Relaxed structures: Mn3Fe5

One point defect at a time was put into Mn3Fe5: Fe vacancy (next to 8 Fe); Fe vacancy (next to 2 Fe and 6 Mn). The perfect cell has 32 atoms. Its lattice was held, and the atoms relaxed.

A neutral Fe vacancy (next to 8 Fe) in Mn3Fe5 (Im-3m), 32-atom cell, spin-polarized, relaxed in PBEsol (Quantum ESPRESSO):
{"group": "Fm-3m", "cell": {"a": 11.115}, "sites": [["Fe", "4b", 0, 0, 0.5], ["Fe", "8c", 0.25, 0.25, 0.25], ["Fe", "32f", 0.1216, 0.1216, 0.1216], ["Fe", "32f", 0.1253, 0.1253, 0.3747], ["Mn", "24d", 0, 0.25, 0.25], ["Mn", "24e", 0, 0, 0.2505]]}

A neutral Fe vacancy (next to 2 Fe and 6 Mn) in Mn3Fe5 (Im-3m), 32-atom cell, spin-polarized, relaxed in PBEsol (Quantum ESPRESSO):
{"group": "R-3m", "cell": {"a": 7.859, "c": 19.251}, "sites": [["Fe", "3b", 0, 0, 0.5], ["Fe", "6c", 0, 0, 0.1218], ["Fe", "6c", 0, 0, 0.2507], ["Fe", "6c", 0, 0, 0.3748], ["Fe", "9d", 0, 0.5, 0.5], ["Fe", "9e", 0, 0.5, 0], ["Fe", "18h", 0.001, 0.5005, 0.2498], ["Mn", "18h", 0.0028, 0.5014, 0.8751], ["Mn", "18h", 0.0098, 0.5049, 0.6263]]}
